Relaxed structures: LiInTa2N4

One point defect at a time was put into LiInTa2N4: Ta-on-Li antisite; Li-on-In antisite; Ta-on-In antisite. The perfect cell has 32 atoms. Its lattice was held, and the atoms relaxed.

A neutral Ta-on-Li antisite in LiInTa2N4 (I-4m2), 32-atom cell, relaxed in PBEsol (VASP):
{"group": "I-42m", "cell": {"a": 6.153, "c": 17.826}, "sites": [["In", "8i", 0.2415, 0.2415, 0.1319], ["Li", "2a", 0, 0, 0], ["Li", "4d", 0, 0.5, 0.25], ["N", "4e", 0, 0, 0.1314], ["N", "4e", 0, 0, 0.3795], ["N", "8h", 0, 0.5, 0.1241], ["N", "8i", 0.2455, 0.2455, 0.7549], ["N", "8i", 0.2481, 0.2481, 0.0027], ["Ta", "2b", 0, 0, 0.5], ["Ta", "4c", 0, 0.5, 0], ["Ta", "4e", 0, 0, 0.2558], ["Ta", "8i", 0.244, 0.244, 0.3772]]}

A neutral Li-on-In antisite in LiInTa2N4 (I-4m2), 32-atom cell, relaxed in PBEsol (VASP):
{"group": "I-42m", "cell": {"a": 6.153, "c": 17.826}, "sites": [["In", "2a", 0, 0, 0], ["In", "4d", 0, 0.5, 0.25], ["Li", "2b", 0, 0, 0.5], ["Li", "8i", 0.2494, 0.2494, 0.3804], ["N", "4e", 0, 0, 0.1317], ["N", "4e", 0, 0, 0.3701], ["N", "8h", 0, 0.5, 0.1214], ["N", "8i", 0.2459, 0.2459, 0.5002], ["N", "8i", 0.2492, 0.2492, 0.7423], ["Ta", "4c", 0, 0.5, 0], ["Ta", "4e", 0, 0, 0.2418], ["Ta", "8i", 0.2316, 0.2316, 0.6177]]}

A neutral Ta-on-In antisite in LiInTa2N4 (I-4m2), 32-atom cell, relaxed in PBEsol (VASP):
{"group": "I-42m", "cell": {"a": 6.153, "c": 17.826}, "sites": [["In", "2a", 0, 0, 0], ["In", "4d", 0, 0.5, 0.25], ["Li", "8i", 0.2422, 0.2422, 0.8751], ["N", "4e", 0, 0, 0.1311], ["N", "4e", 0, 0, 0.3773], ["N", "8h", 0, 0.5, 0.1221], ["N", "8i", 0.2459, 0.2459, 0.2475], ["N", "8i", 0.2485, 0.2485, 0.4982], ["Ta", "2b", 0, 0, 0.5], ["Ta", "4c", 0, 0.5, 0], ["Ta", "4e", 0, 0, 0.2499], ["Ta", "8i", 0.2393, 0.2393, 0.6215]]}
